Relaxed structures: InN

One point defect at a time was put into InN: N vacancy; In vacancy; H interstitial. The perfect cell has 32 atoms. Its lattice was held, and the atoms relaxed.

A neutral In vacancy in InN (Fm-3m), 32-atom cell, spin-polarized, relaxed in PBEsol:
{"group": "Im-3m", "cell": {"a": 9.295}, "sites": [["In", "6b", 0, 0, 0.5], ["In", "24h", 0, 0.2458, 0.2458], ["N", "8c", 0.25, 0.25, 0.25], ["N", "12d", 0, 0.25, 0.5], ["N", "12e", 0, 0, 0.2667]]}
